Relaxed structures: MoP

In strained MoP, one P atom in 18 was replaced by S, As or Te. All runs used one cell of 36 atoms, in which the atoms and the lattice normal to the strained plane relaxed.

MoP (P3m1), under -0.8% of biaxial strain in the (0001) plane, relaxed in PBE (VASP):
{"group": "P3m1", "cell": {"a": 3.215, "c": 3.211}, "sites": [["Mo", "1a", 0, 0, 0.9999], ["P", "1b", "1/3", "2/3", 0.5001]]}

S substituting for P in MoP (P3m1), under -0.8% of biaxial strain in the (0001) plane, 1 in 18, relaxed in PBE (VASP):
{"group": "R3m", "cell": {"a": 9.646, "c": 19.247}, "sites": [["Mo", "9b", 0.1109, 0.5555, 0.5558], ["Mo", "9b", 0.1109, 0.2219, 0.2221], ["Mo", "9b", 0.111, 0.222, 0.3889], ["Mo", "9b", 0.111, 0.5555, 0.2222], ["Mo", "9b", 0.1111, 0.5555, 0.722], ["Mo", "9b", 0.1111, 0.5555, 0.389], ["P", "3a", 0, 0, 0.1388], ["P", "3a", 0, 0, 0.3056], ["P", "3a", 0, 0, 0.4724], ["P", "3a", 0, 0, 0.6389], ["P", "3a", 0, 0, 0.8055], ["P", "18c", 0, 0.3332, 0.1389], ["P", "18c", 0.0012, 0.3336, 0.3056], ["S", "3a", 0, 0, 0.9722]]}

As substituting for P in MoP (P3m1), under -0.8% of biaxial strain in the (0001) plane, 1 in 18, relaxed in PBE (VASP):
{"group": "R3m", "cell": {"a": 9.646, "c": 19.342}, "sites": [["As", "3a", 0, 0, 0.9722], ["Mo", "9b", 0.1055, 0.5527, 0.7233], ["Mo", "9b", 0.1058, 0.5529, 0.5543], ["Mo", "9b", 0.1107, 0.5554, 0.3889], ["Mo", "9b", 0.1108, 0.2217, 0.389], ["Mo", "9b", 0.1109, 0.5554, 0.2224], ["Mo", "9b", 0.1111, 0.2222, 0.2221], ["P", "3a", 0, 0, 0.1378], ["P", "3a", 0, 0, 0.3052], ["P", "3a", 0, 0, 0.4729], ["P", "3a", 0, 0, 0.6393], ["P", "3a", 0, 0, 0.806], ["P", "18c", 0.0004, 0.3346, 0.9722], ["P", "18c", 0.0005, 0.3327, 0.4722]]}

Te substituting for P in MoP (P3m1), under -0.8% of biaxial strain in the (0001) plane, 1 in 18, relaxed in PBE (VASP):
{"group": "R3m", "cell": {"a": 9.646, "c": 19.487}, "sites": [["Mo", "9b", 0.0957, 0.5479, 0.7249], ["Mo", "9b", 0.0972, 0.5486, 0.5526], ["Mo", "9b", 0.1101, 0.555, 0.389], ["Mo", "9b", 0.1103, 0.2206, 0.3893], ["Mo", "9b", 0.1104, 0.5552, 0.2227], ["Mo", "9b", 0.111, 0.2221, 0.2216], ["P", "3a", 0, 0, 0.1361], ["P", "3a", 0, 0, 0.3044], ["P", "3a", 0, 0, 0.4742], ["P", "3a", 0, 0, 0.6399], ["P", "3a", 0, 0, 0.8063], ["P", "18c", 0.0009, 0.3377, 0.9722], ["P", "18c", 0.0016, 0.3317, 0.4722], ["Te", "3a", 0, 0, 0.9724]]}
